Computed properties of Au3In2Ag (C2/m)

Au3In2Ag was built from Au3In2Sn (C2; itself made from Au5Sn by substitution) by replacing Sn by Ag.

Structure relaxed by PBEsol in the program VASP. Relaxed separately: the machine-learned potential PET-OMAD-S.

Computing times, on virtual CPUs of a shared server
Method | k-points | One run
PBEsol (VASP) | 8×8×7 | 3.5 min on 2 CPUs
PET-OMAD-S | n/a | under 1 s on 1 CPU
One run is the wall time to compute the 6-atom cell from scratch, at fixed geometry with those k-points, plus any analysis of its bands, orbitals and charges, which differs between methods.

The cell's proportions changed by 41% as it relaxed. A machine-learned potential finds that this structure, once disturbed, distorts and gains at least 35 meV per atom. The density of states is a broadened average over interpolated bands, and can be 20% or more from the value at the Fermi level itself.

Property | PBEsol | PET-OMAD-S
Formation energy (eV/atom) | −0.073 | −0.064
Volume per atom (Å³) | 19.03 | 18.78
Density of states at E_F (states/eV per atom) | 0.25 | n/a

It has no band gap in PBEsol.

At 0 K, PET-OMAD-S finds it unstable, with imaginary vibration at the zone centre (down to 34i cm⁻¹).

The crystal is monoclinic (C2/m). Its primitive cell in extended XYZ format, in Å:
6
Lattice="4.7835 -2.5506 0.01 4.7835 2.5506 0.01 -3.1666 0 4.673" pbc="T T T"
In 4.811 -0.425 2.045
In 1.589 -0.425 2.648
Ag 4.784 2.126 0.01
Au 3.513 -0.425 4.588
Au 3.2 2.126 2.346
Au 2.888 -0.425 0.105